Relaxed structures: SnTe

A uniaxial stress strained SnTe along [010]. Positive strain is tensile. The atoms and the rest of the lattice relaxed, so that the only stress is the imposed one.

SnTe (Pnma), relaxed in r2SCAN+rVV10 (VASP):
{"group": "Pnma", "cell": {"a": 12.256, "b": 4.426, "c": 4.776}, "sites": [["Sn", "4c", 0.119, 0.25, 0.0943], ["Te", "4c", 0.1424, 0.75, 0.5106]]}

SnTe (Pnma), relaxed in BEEF-vdW (VASP):
{"group": "Pnma", "cell": {"a": 12.76, "b": 4.533, "c": 4.921}, "sites": [["Sn", "4c", 0.1259, 0.25, 0.1092], ["Te", "4c", 0.1418, 0.75, 0.5206]]}

SnTe (Pnma), -0.5% uniaxial strain along [010], relaxed in r2SCAN+rVV10 (VASP):
{"group": "Pnma", "cell": {"a": 12.246, "b": 4.404, "c": 4.801}, "sites": [["Sn", "4c", 0.1183, 0.25, 0.0964], ["Te", "4c", 0.1428, 0.75, 0.5109]]}

SnTe (Pnma), -0.5% uniaxial strain along [010], relaxed in rev-vdW-DF2 (VASP):
{"group": "Pnma", "cell": {"a": 12.293, "b": 4.469, "c": 4.67}, "sites": [["Sn", "4c", 0.1196, 0.25, 0.084], ["Te", "4c", 0.1393, 0.75, 0.521]]}

SnTe (Pnma), -0.5% uniaxial strain along [010], relaxed in BEEF-vdW (VASP):
{"group": "Pnma", "cell": {"a": 12.745, "b": 4.511, "c": 4.946}, "sites": [["Sn", "4c", 0.1252, 0.25, 0.1096], ["Te", "4c", 0.1422, 0.75, 0.5194]]}

SnTe (Pnma), +0.5% uniaxial strain along [010], relaxed in r2SCAN+rVV10 (VASP):
{"group": "Pnma", "cell": {"a": 12.266, "b": 4.448, "c": 4.752}, "sites": [["Sn", "4c", 0.1196, 0.25, 0.0923], ["Te", "4c", 0.1421, 0.75, 0.5102]]}

SnTe (Pnma), +0.5% uniaxial strain along [010], relaxed in rev-vdW-DF2 (VASP):
{"group": "Pnma", "cell": {"a": 12.312, "b": 4.513, "c": 4.633}, "sites": [["Sn", "4c", 0.1214, 0.25, 0.0825], ["Te", "4c", 0.1381, 0.75, 0.5223]]}

SnTe (Pnma), +0.5% uniaxial strain along [010], relaxed in BEEF-vdW (VASP):
{"group": "Pnma", "cell": {"a": 12.77, "b": 4.556, "c": 4.895}, "sites": [["Sn", "4c", 0.1265, 0.25, 0.1083], ["Te", "4c", 0.1413, 0.75, 0.5212]]}

SnTe (Pnma), +1% uniaxial strain along [010], relaxed in r2SCAN+rVV10 (VASP):
{"group": "Pnma", "cell": {"a": 12.276, "b": 4.47, "c": 4.729}, "sites": [["Sn", "4c", 0.1203, 0.25, 0.0908], ["Te", "4c", 0.1416, 0.75, 0.5103]]}

SnTe (Pnma), +1% uniaxial strain along [010], relaxed in rev-vdW-DF2 (VASP):
{"group": "Pnma", "cell": {"a": 12.323, "b": 4.536, "c": 4.614}, "sites": [["Sn", "4c", 0.1224, 0.25, 0.0816], ["Te", "4c", 0.1374, 0.75, 0.5231]]}

SnTe (Pnma), +1% uniaxial strain along [010], relaxed in BEEF-vdW (VASP):
{"group": "Pnma", "cell": {"a": 12.783, "b": 4.579, "c": 4.869}, "sites": [["Sn", "4c", 0.1273, 0.25, 0.1075], ["Te", "4c", 0.1409, 0.75, 0.522]]}

SnTe (Pnma), +1% uniaxial strain along [010], other dimensions held, relaxed in r2SCAN+rVV10 (VASP):
{"group": "Pnma", "cell": {"a": 12.259, "b": 4.47, "c": 4.776}, "sites": [["Sn", "4c", 0.1197, 0.25, 0.095], ["Te", "4c", 0.142, 0.75, 0.5092]]}

SnTe (Pnma), +1% uniaxial strain along [010], other dimensions held, relaxed in rev-vdW-DF2 (VASP):
{"group": "Pnma", "cell": {"a": 12.296, "b": 4.536, "c": 4.654}, "sites": [["Sn", "4c", 0.1214, 0.25, 0.0838], ["Te", "4c", 0.138, 0.75, 0.52]]}

SnTe (Pnma), +1% uniaxial strain along [010], other dimensions held, relaxed in BEEF-vdW (VASP):
{"group": "Pnma", "cell": {"a": 12.758, "b": 4.579, "c": 4.92}, "sites": [["Sn", "4c", 0.1265, 0.25, 0.1081], ["Te", "4c", 0.1415, 0.75, 0.5175]]}
